Zr2Pd2InAs (I-42d)

This crystal was built from Zr2Pd2InBi (I-42d) by replacing Bi by As.

How was it computed?
VASP relaxed the cell in r2SCAN, with PBE PAW potentials (As, Zr_sv, Pd, In_d), a 450 eV cutoff, Gaussian smearing of 0.02 eV. That geometry also served for the hybrid HSE06 (VASP). A copy was also relaxed with PBEsol (VASP) and the machine-learned potential PET-OMAD-S.

Computing times, on virtual CPUs of a shared AMD EPYC server
Method | k-points | One run
r2SCAN (VASP) | 5×5×5 | 2.8 min on 6 CPUs
PBEsol (VASP) | 5×5×5 | 5.5 min on 1 CPU
mBEEF (VASP) | 5×5×5 | 3 min on 6 CPUs
HSE06 (VASP) | 3×3×3 | 13 min on 16 CPUs
DD-r2SCANH (VASP) | 3×3×3 | 13 min on 16 CPUs
PET-OMAD-S | n/a | under 1 s on 1 CPU
One run is the wall time to compute the 12-atom cell from scratch, at fixed geometry with those k-points, plus any analysis of its bands, orbitals and charges, which differs between methods. One run of DD-r2SCANH (VASP) leaves out the run for its permittivity.

Where are the atoms?
data_Zr2Pd2InAs
_symmetry_space_group_name_H-M 'I-42d'
_symmetry_Int_Tables_number 122
_cell_length_a 6.233
_cell_length_b 6.233
_cell_length_c 12.596
_cell_angle_alpha 90
_cell_angle_beta 90
_cell_angle_gamma 90
loop_
_atom_site_label
_atom_site_fract_x
_atom_site_fract_y
_atom_site_fract_z
Zr1 0 0 0.2466
Pd1 0.25 0.2364 0.375
In1 0 0 0
As1 0 0 0.5

What is known of its stability?
At 0 K, PBEsol finds no imaginary vibration at the zone centre.

What does the calculation predict?
Band gap (eV): r2SCAN gives 0.58, HSE06 gives 0.69, PBEsol gives 0.49
Formation energy (eV/atom): r2SCAN gives −0.819, PBEsol gives −0.739, PET-OMAD-S gives −0.718
Volume per atom (Å³): r2SCAN gives 20.39, PBEsol gives 19.90, PET-OMAD-S gives 19.89
Bulk modulus (GPa): r2SCAN gives 130, PBEsol gives 133, PET-OMAD-S gives 127
Harmonic-mean hole mass (m_e): r2SCAN gives 0.65
Shear modulus (GPa): r2SCAN gives 53, PBEsol gives 54, PET-OMAD-S gives 49
Debye temperature from elasticity (K): r2SCAN gives 315, PBEsol gives 316, PET-OMAD-S gives 302

In r2SCAN the gap is nearly direct; the valence edge is mainly Zr d and Pd p; the conduction edge is mainly Pd d and Zr d.